Relaxed structures: InBi

In InBi, one Bi atom in 16 was replaced by P, S or As. All runs used one cell of 32 atoms, in which the atoms and the lattice relaxed.

P substituting for Bi in InBi (P4/nmm), 1 in 16, relaxed in PBEsol:
{"group": "I4mm", "cell": {"a": 9.731, "c": 19.524}, "sites": [["Bi", "2a", 0, 0, 0.3506], ["Bi", "2a", 0, 0, 0.5988], ["Bi", "2a", 0, 0, 0.8467], ["Bi", "4b", 0, 0.5, 0.0991], ["Bi", "4b", 0, 0.5, 0.35], ["Bi", "8c", 0.2461, 0.2461, 0.9026], ["Bi", "8c", 0.2471, 0.2471, 0.1508], ["In", "8d", 0, 0.2402, 0.0052], ["In", "8d", 0, 0.2481, 0.2508], ["In", "8d", 0, 0.2507, 0.4995], ["In", "8d", 0, 0.2512, 0.7481], ["P", "2a", 0, 0, 0.0774]]}

P substituting for Bi in InBi (P4/nmm), 1 in 16, relaxed in r2SCAN (doubtful: it relaxed to a cell whose proportions differ from the given one's by over 8%):
{"group": "I4mm", "cell": {"a": 9.64, "c": 21.495}, "sites": [["Bi", "2a", 0, 0, 0.3411], ["Bi", "2a", 0, 0, 0.5895], ["Bi", "2a", 0, 0, 0.8367], ["Bi", "4b", 0, 0.5, 0.0894], ["Bi", "4b", 0, 0.5, 0.3394], ["Bi", "8c", 0.2467, 0.2467, 0.1609], ["Bi", "8c", 0.248, 0.248, 0.9127], ["In", "8d", 0, 0.242, 0.0036], ["In", "8d", 0, 0.2484, 0.2511], ["In", "8d", 0, 0.2505, 0.5003], ["In", "8d", 0, 0.2507, 0.7481], ["P", "2a", 0, 0, 0.0684]]}

P substituting for Bi in InBi (P4/nmm), 1 in 16, relaxed in HSEsol:
{"group": "I4mm", "cell": {"a": 9.598, "c": 20.195}, "sites": [["Bi", "2a", 0, 0, 0.3464], ["Bi", "2a", 0, 0, 0.5939], ["Bi", "2a", 0, 0, 0.8411], ["Bi", "4b", 0, 0.5, 0.0942], ["Bi", "4b", 0, 0.5, 0.3446], ["Bi", "8c", 0.2463, 0.2463, 0.156], ["Bi", "8c", 0.2469, 0.2469, 0.9077], ["In", "8d", 0, 0.241, 0.0044], ["In", "8d", 0, 0.248, 0.2513], ["In", "8d", 0, 0.2509, 0.4998], ["In", "8d", 0, 0.2511, 0.7478], ["P", "2a", 0, 0, 0.0734]]}

P substituting for Bi in InBi (P4/nmm), 1 in 16, relaxed in HSE06:
{"group": "I4mm", "cell": {"a": 9.695, "c": 20.642}, "sites": [["Bi", "2a", 0, 0, 0.3451], ["Bi", "2a", 0, 0, 0.5928], ["Bi", "2a", 0, 0, 0.8403], ["Bi", "4b", 0, 0.5, 0.093], ["Bi", "4b", 0, 0.5, 0.3436], ["Bi", "8c", 0.2469, 0.2469, 0.1574], ["Bi", "8c", 0.2473, 0.2473, 0.9088], ["In", "8d", 0, 0.2412, 0.004], ["In", "8d", 0, 0.2483, 0.2513], ["In", "8d", 0, 0.2507, 0.4999], ["In", "8d", 0, 0.2508, 0.7481], ["P", "2a", 0, 0, 0.071]]}

S substituting for Bi in InBi (P4/nmm), 1 in 16, relaxed in PBEsol:
{"group": "I4mm", "cell": {"a": 9.796, "c": 19.372}, "sites": [["Bi", "2a", 0, 0, 0.3531], ["Bi", "2a", 0, 0, 0.6002], ["Bi", "2a", 0, 0, 0.8458], ["Bi", "4b", 0, 0.5, 0.1003], ["Bi", "4b", 0, 0.5, 0.3506], ["Bi", "8c", 0.2473, 0.2473, 0.9024], ["Bi", "8c", 0.2474, 0.2474, 0.1523], ["In", "8d", 0, 0.247, 0.252], ["In", "8d", 0, 0.2488, 0.501], ["In", "8d", 0, 0.2492, 0.0024], ["In", "8d", 0, 0.2524, 0.7487], ["S", "2a", 0, 0, 0.0642]]}

S substituting for Bi in InBi (P4/nmm), 1 in 16, relaxed in r2SCAN (doubtful: it relaxed to a cell whose proportions differ from the given one's by over 8%):
{"group": "I4mm", "cell": {"a": 9.696, "c": 21.456}, "sites": [["Bi", "2a", 0, 0, 0.3423], ["Bi", "2a", 0, 0, 0.5923], ["Bi", "2a", 0, 0, 0.836], ["Bi", "4b", 0, 0.5, 0.0894], ["Bi", "4b", 0, 0.5, 0.3397], ["Bi", "8c", 0.2469, 0.2469, 0.1627], ["Bi", "8c", 0.2498, 0.2498, 0.4131], ["In", "8d", 0, 0.2472, 0.5024], ["In", "8d", 0, 0.2483, 0.2522], ["In", "8d", 0, 0.2517, 0.749], ["In", "8d", 0, 0.2526, 0.9994], ["S", "2a", 0, 0, 0.0557]]}

S substituting for Bi in InBi (P4/nmm), 1 in 16, relaxed in HSEsol:
{"group": "I4mm", "cell": {"a": 9.654, "c": 20.14}, "sites": [["Bi", "2a", 0, 0, 0.3484], ["Bi", "2a", 0, 0, 0.5955], ["Bi", "2a", 0, 0, 0.8398], ["Bi", "4b", 0, 0.5, 0.094], ["Bi", "4b", 0, 0.5, 0.3452], ["Bi", "8c", 0.2463, 0.2463, 0.1581], ["Bi", "8c", 0.2486, 0.2486, 0.9079], ["In", "8d", 0, 0.2474, 0.2528], ["In", "8d", 0, 0.2481, 0.5015], ["In", "8d", 0, 0.2508, 0.0007], ["In", "8d", 0, 0.2524, 0.7485], ["S", "2a", 0, 0, 0.0598]]}

S substituting for Bi in InBi (P4/nmm), 1 in 16, relaxed in HSE06:
{"group": "I4mm", "cell": {"a": 9.741, "c": 20.699}, "sites": [["Bi", "2a", 0, 0, 0.3465], ["Bi", "2a", 0, 0, 0.5945], ["Bi", "2a", 0, 0, 0.8394], ["Bi", "4b", 0, 0.5, 0.0922], ["Bi", "4b", 0, 0.5, 0.344], ["Bi", "8c", 0.2473, 0.2473, 0.1601], ["Bi", "8c", 0.2497, 0.2497, 0.9091], ["In", "8d", 0, 0.2476, 0.5018], ["In", "8d", 0, 0.2481, 0.2528], ["In", "8d", 0, 0.2516, 0.9994], ["In", "8d", 0, 0.2517, 0.7494], ["S", "2a", 0, 0, 0.0566]]}

As substituting for Bi in InBi (P4/nmm), 1 in 16, relaxed in PBEsol:
{"group": "I4mm", "cell": {"a": 9.75, "c": 19.493}, "sites": [["As", "2a", 0, 0, 0.0844], ["Bi", "2a", 0, 0, 0.3501], ["Bi", "2a", 0, 0, 0.599], ["Bi", "2a", 0, 0, 0.8474], ["Bi", "4b", 0, 0.5, 0.0993], ["Bi", "4b", 0, 0.5, 0.3496], ["Bi", "8c", 0.2468, 0.2468, 0.9022], ["Bi", "8c", 0.2477, 0.2477, 0.1505], ["In", "8d", 0, 0.2427, 0.0042], ["In", "8d", 0, 0.2484, 0.2504], ["In", "8d", 0, 0.2506, 0.4995], ["In", "8d", 0, 0.2507, 0.7484]]}

As substituting for Bi in InBi (P4/nmm), 1 in 16, relaxed in r2SCAN (doubtful: it relaxed to a cell whose proportions differ from the given one's by over 8%):
{"group": "I4mm", "cell": {"a": 9.647, "c": 21.536}, "sites": [["As", "2a", 0, 0, 0.0741], ["Bi", "2a", 0, 0, 0.3404], ["Bi", "2a", 0, 0, 0.5892], ["Bi", "2a", 0, 0, 0.8368], ["Bi", "4b", 0, 0.5, 0.0893], ["Bi", "4b", 0, 0.5, 0.3389], ["Bi", "8c", 0.2473, 0.2473, 0.161], ["Bi", "8c", 0.2482, 0.2482, 0.9126], ["In", "8d", 0, 0.2443, 0.0029], ["In", "8d", 0, 0.2486, 0.2507], ["In", "8d", 0, 0.2504, 0.5002], ["In", "8d", 0, 0.2505, 0.7484]]}

As substituting for Bi in InBi (P4/nmm), 1 in 16, relaxed in HSEsol:
{"group": "I4mm", "cell": {"a": 9.608, "c": 20.21}, "sites": [["As", "2a", 0, 0, 0.0794], ["Bi", "2a", 0, 0, 0.3457], ["Bi", "2a", 0, 0, 0.5939], ["Bi", "2a", 0, 0, 0.8415], ["Bi", "4b", 0, 0.5, 0.0941], ["Bi", "4b", 0, 0.5, 0.3442], ["Bi", "8c", 0.2471, 0.2471, 0.1559], ["Bi", "8c", 0.2475, 0.2475, 0.9074], ["In", "8d", 0, 0.2435, 0.0035], ["In", "8d", 0, 0.2483, 0.2508], ["In", "8d", 0, 0.2506, 0.4998], ["In", "8d", 0, 0.2509, 0.7482]]}

As substituting for Bi in InBi (P4/nmm), 1 in 16, relaxed in HSE06:
{"group": "I4mm", "cell": {"a": 9.704, "c": 20.66}, "sites": [["As", "2a", 0, 0, 0.0774], ["Bi", "2a", 0, 0, 0.3443], ["Bi", "2a", 0, 0, 0.5928], ["Bi", "2a", 0, 0, 0.8407], ["Bi", "4b", 0, 0.5, 0.093], ["Bi", "4b", 0, 0.5, 0.3431], ["Bi", "8c", 0.2475, 0.2475, 0.1573], ["Bi", "8c", 0.2479, 0.2479, 0.9085], ["In", "8d", 0, 0.2438, 0.0031], ["In", "8d", 0, 0.2485, 0.2508], ["In", "8d", 0, 0.2506, 0.5], ["In", "8d", 0, 0.2506, 0.7484]]}
